Relaxed structures: In3Al2N5

One point defect at a time was put into In3Al2N5: Al vacancy; In vacancy (site 2 of 2); In interstitial. The perfect cell has 30 atoms. Its lattice was held, and the atoms relaxed.

In3Al2N5 (Imm2), relaxed in r2SCAN:
{"group": "Imm2", "cell": {"a": 3.33, "b": 17.042, "c": 4.684}, "sites": [["Al", "4d", 0, 0.2945, 0.9926], ["In", "2b", 0, 0.5, 0.9967], ["In", "4d", 0, 0.1098, 0.9969], ["N", "2a", 0, 0, 0.7791], ["N", "4d", 0, 0.212, 0.714], ["N", "4d", 0, 0.3885, 0.7836]]}

In3Al2N5 (Imm2), relaxed in PBEsol:
{"group": "Imm2", "cell": {"a": 3.33, "b": 16.997, "c": 4.683}, "sites": [["Al", "4d", 0, 0.2054, 0.9936], ["In", "2a", 0, 0, 0.9968], ["In", "4d", 0, 0.3903, 0.9971], ["N", "2b", 0, 0.5, 0.7781], ["N", "4d", 0, 0.1112, 0.7825], ["N", "4d", 0, 0.2883, 0.7143]]}

In3Al2N5 (Imm2), relaxed in r2SCAN+rVV10:
{"group": "Imm2", "cell": {"a": 3.321, "b": 17.026, "c": 4.67}, "sites": [["Al", "4d", 0, 0.2945, 0.993], ["In", "2b", 0, 0.5, 0.9958], ["In", "4d", 0, 0.1098, 0.9964], ["N", "2a", 0, 0, 0.7794], ["N", "4d", 0, 0.212, 0.714], ["N", "4d", 0, 0.3885, 0.7839]]}

A neutral Al vacancy in In3Al2N5 (Imm2), 30-atom cell, spin-polarized, relaxed in r2SCAN:
29
Lattice="-3.3296 0 -4.6844 -6.6592 0 4.6844 1.6648 8.5208 2.3422" pbc="T T T"
N -3.343 1.641 -3.509
In -5.048 1.915 -2.323
N -5.003 0.018 -1.315
N -1.654 6.601 -1.325
N -1.985 3.599 -1.187
N -5.016 3.629 -0.997
In -6.647 0.011 0.03
In -3.325 0.016 -0.009
Al -3.403 3.505 0.046
In -3.325 6.672 -0.005
Al -6.615 3.498 0.071
N -6.632 1.897 1.041
N -3.351 1.899 1.002
N 0.001 8.484 1.01
N -3.326 4.939 1.31
N -6.637 4.912 1.364
N -0.018 5.134 1.513
In -8.281 1.855 2.369
In -4.989 1.868 2.399
Al -8.289 5.031 2.365
Al -4.967 5.043 2.367
Al -1.72 5.037 2.401
N -4.975 6.631 3.355
N -1.675 6.649 3.359
N -4.698 3.623 3.543
In -6.649 6.602 4.662
In -3.323 6.644 4.705
N -3.307 8.508 5.724
In -4.994 8.449 6.992

A neutral Al vacancy in In3Al2N5 (Imm2), 30-atom cell, spin-polarized, relaxed in PBEsol:
29
Lattice="-3.3296 0 -4.6835 -6.6592 0 4.6835 1.6648 8.4984 2.3417" pbc="T T T"
N -3.34 1.672 -3.533
In -5.03 1.905 -2.335
N -5.007 0.015 -1.309
N -1.655 6.595 -1.319
N -1.973 3.586 -1.178
N -5.014 3.608 -1.003
In -6.653 0.012 0.034
In -3.327 0.01 -0.01
Al -3.393 3.49 0.036
In -3.327 6.654 -0.007
Al -6.608 3.484 0.07
N -3.349 1.882 1.008
N 0.002 8.464 1.014
N -6.636 1.884 1.052
N -3.327 4.927 1.308
N -6.639 4.902 1.361
N -0.02 5.118 1.51
In -8.325 8.446 2.322
In -8.299 1.859 2.368
In -4.987 1.857 2.397
Al -8.3 5.012 2.363
Al -4.97 5.033 2.357
Al -1.712 5.02 2.392
N -4.981 6.619 3.361
N -1.681 6.634 3.366
N -4.682 3.609 3.529
In -6.652 6.578 4.673
In -3.331 6.625 4.708
N -3.311 8.483 5.73

A neutral Al vacancy in In3Al2N5 (Imm2), 30-atom cell, spin-polarized, relaxed in r2SCAN+rVV10:
29
Lattice="-3.3211 0 -4.6697 -6.6422 0 4.6697 1.6606 8.5131 2.3349" pbc="T T T"
N -3.333 1.664 -3.516
In -5.032 1.915 -2.318
N -4.987 0.019 -1.317
N -1.65 6.597 -1.324
N -1.977 3.596 -1.18
N -5.004 3.625 -0.994
In -6.626 0.012 0.033
In -3.317 0.015 -0.005
Al -3.399 3.5 0.05
In -3.316 6.664 -0.003
Al -6.602 3.494 0.071
N -6.613 1.894 1.038
N -3.346 1.895 1.001
N 0.001 8.476 1.004
N -3.32 4.932 1.308
N -6.618 4.907 1.36
N -0.016 5.114 1.502
In -8.262 1.851 2.36
In -4.979 1.868 2.401
Al -8.264 5.027 2.353
Al -4.957 5.037 2.363
Al -1.715 5.028 2.39
N -4.96 6.627 3.343
N -1.668 6.64 3.344
N -4.702 3.622 3.544
In -6.631 6.595 4.649
In -3.312 6.637 4.692
N -3.295 8.498 5.706
In -4.98 8.447 6.974

A neutral In vacancy (site 2 of 2) in In3Al2N5 (Imm2), 30-atom cell, spin-polarized, relaxed in r2SCAN:
29
Lattice="-3.3296 0 -4.6844 -6.6592 0 4.6844 1.6648 8.5208 2.3422" pbc="T T T"
N -3.344 1.904 -3.669
In -5.034 1.893 -2.353
In -1.688 1.84 -2.326
Al -1.678 5.017 -2.319
N -4.919 0 -1.418
N -1.665 0 -1.267
N -1.679 6.617 -1.327
N -8.202 0 -1.205
N -5.012 3.628 -1.038
N -1.679 3.608 -1.016
In -9.908 0 0.02
In -3.374 0 0.036
Al -3.347 3.495 0
Al -0.014 3.504 0.024
Al -6.67 3.584 -0.028
In -3.369 6.628 -0.011
In -0.024 6.681 0.017
N -3.353 1.904 0.986
N -6.639 2.153 1.16
N -6.668 4.933 1.324
N -3.347 4.893 1.305
N -0.015 4.913 1.327
Al -5.006 4.937 2.314
Al -1.682 5.026 2.342
In -4.947 1.774 2.402
N -1.688 6.617 3.328
N -4.974 6.368 3.503
N -5.004 3.588 3.667
In -3.282 6.747 4.745

A neutral In vacancy (site 2 of 2) in In3Al2N5 (Imm2), 30-atom cell, spin-polarized, relaxed in PBEsol:
29
Lattice="-3.3296 0 -4.6835 -6.6592 0 4.6835 1.6648 8.4984 2.3417" pbc="T T T"
N -3.34 1.895 -3.653
In -1.671 1.833 -2.329
In -5.029 1.86 -2.325
Al -1.672 5.005 -2.318
N -4.973 0 -1.36
N -1.66 0 -1.26
N -1.675 6.603 -1.311
N -4.997 3.612 -1.033
N -1.667 3.595 -1.014
In -3.392 0 0.023
Al -3.333 3.488 0.001
Al -0.007 3.493 0.024
Al -6.656 3.557 -0.027
In -3.364 6.638 0.016
In -0.006 6.665 0.013
In -9.939 0 0.051
N -3.333 1.895 0.994
N -6.645 2.115 1.14
N -6.661 4.921 1.326
N -3.332 4.886 1.309
N -0.002 4.903 1.328
Al -4.991 4.942 2.315
Al -1.668 5.01 2.343
In -4.955 1.803 2.362
N -1.668 6.603 3.335
N -4.982 0 3.404
N -4.98 6.383 3.482
N -4.996 3.577 3.668
In -3.29 6.696 4.703

A neutral In vacancy (site 2 of 2) in In3Al2N5 (Imm2), 30-atom cell, spin-polarized, relaxed in r2SCAN+rVV10:
29
Lattice="-3.3211 0 -4.6697 -6.6422 0 4.6697 1.6606 8.5131 2.3349" pbc="T T T"
N -3.338 1.902 -3.658
In -1.682 1.837 -2.319
In -5.023 1.889 -2.34
Al -1.675 5.012 -2.314
N -4.922 0 -1.404
N -1.66 0 -1.262
N -1.677 6.611 -1.323
N -8.166 0 -1.187
N -4.998 3.626 -1.035
N -1.674 3.604 -1.015
In -9.882 0 0.026
In -3.369 0 0.039
Al -3.338 3.491 -0.003
Al -0.014 3.501 0.021
Al -6.653 3.577 -0.03
In -3.362 6.624 -0.005
In -0.022 6.676 0.016
N -3.344 1.903 0.981
N -6.619 2.138 1.148
N -6.653 4.928 1.318
N -3.338 4.887 1.3
N -0.014 4.909 1.32
Al -4.992 4.936 2.305
Al -1.677 5.022 2.332
In -4.934 1.77 2.397
N -1.684 6.61 3.316
N -4.959 6.375 3.483
N -4.992 3.585 3.653
In -3.274 6.743 4.732

A neutral In interstitial in In3Al2N5 (Imm2), 30-atom cell, relaxed in r2SCAN:
31
Lattice="-3.3296 0 -4.6844 -6.6592 0 4.6844 1.6648 8.5208 2.3422" pbc="T T T"
N -3.257 2.01 -3.646
In -4.881 1.908 -2.275
Al -1.658 5.067 -2.281
N -1.607 6.732 -1.368
N -1.75 0.135 -1.336
N -5.034 0.071 -1.197
N -4.894 3.672 -0.963
N -1.58 3.72 -0.958
In -0.121 0.222 -0.035
In -3.307 0.085 0.051
Al -3.233 3.545 0.065
Al -6.54 3.641 0.062
In -3.303 6.722 0.083
In -0.042 6.706 0.224
In -6.378 0.523 0.466
N -3.2 1.956 1.05
N -6.633 5.109 1.28
N -6.403 2.395 1.363
N -3.279 4.903 1.395
N 0.07 4.896 1.38
In -6.303 7.196 2.044
Al -4.979 4.697 2.34
In -8.25 2.007 2.362
Al -1.555 4.986 2.359
In -4.698 1.765 2.563
N -1.489 6.631 3.246
N -5.242 6.072 3.491
N -4.841 3.465 3.777
In -3.366 6.501 4.102
Al -6.559 3.569 4.717
N -3.887 8.384 4.933

A neutral In interstitial in In3Al2N5 (Imm2), 30-atom cell, relaxed in PBEsol:
31
Lattice="-3.3296 0 -4.6835 -6.6592 0 4.6835 1.6648 8.4984 2.3417" pbc="T T T"
N -3.243 2.001 -3.643
In -4.869 1.9 -2.278
Al -1.659 5.066 -2.284
N -1.619 6.728 -1.354
N -1.745 0.141 -1.331
N -5.037 0.069 -1.194
N -4.889 3.657 -0.967
N -1.578 3.713 -0.958
In -3.307 0.085 0.048
In -0.117 0.212 -0.026
Al -3.231 3.532 0.059
Al -6.534 3.634 0.053
In -3.319 6.701 0.087
In -0.053 6.699 0.217
In -6.373 0.548 0.469
N -3.194 1.944 1.058
N -6.645 5.105 1.27
N -6.374 2.412 1.389
N -3.288 4.891 1.393
N 0.066 4.894 1.378
In -6.268 7.181 2.022
Al -4.996 4.653 2.322
In -8.237 2.008 2.362
Al -1.562 4.974 2.352
In -4.674 1.736 2.584
N -1.501 6.619 3.25
N -5.268 6.029 3.492
N -4.834 3.443 3.782
In -3.39 6.481 4.082
Al -6.554 3.566 4.711
N -3.91 8.354 4.945

A neutral In interstitial in In3Al2N5 (Imm2), 30-atom cell, relaxed in r2SCAN+rVV10:
31
Lattice="-3.3211 0 -4.6697 -6.6422 0 4.6697 1.6606 8.5131 2.3349" pbc="T T T"
N -3.246 2.011 -3.636
In -4.864 1.904 -2.265
Al -1.652 5.067 -2.277
N -1.606 6.731 -1.364
N -1.748 0.14 -1.333
N -5.03 0.068 -1.191
N -4.879 3.668 -0.961
N -1.574 3.723 -0.955
In -0.121 0.221 -0.029
In -3.302 0.085 0.054
Al -3.224 3.541 0.063
Al -6.52 3.636 0.061
In -3.297 6.715 0.085
In -0.045 6.706 0.225
In -6.369 0.529 0.475
N -3.19 1.954 1.047
N -6.62 5.107 1.267
N -6.374 2.4 1.371
N -3.272 4.898 1.391
N 0.07 4.894 1.374
In -6.279 7.191 2.026
Al -4.973 4.683 2.326
Al -1.551 4.98 2.348
In -8.226 2.011 2.357
In -4.675 1.752 2.569
N -1.485 6.625 3.232
N -5.24 6.058 3.477
N -4.825 3.459 3.767
In -3.364 6.489 4.077
Al -6.54 3.569 4.7
N -3.88 8.369 4.918
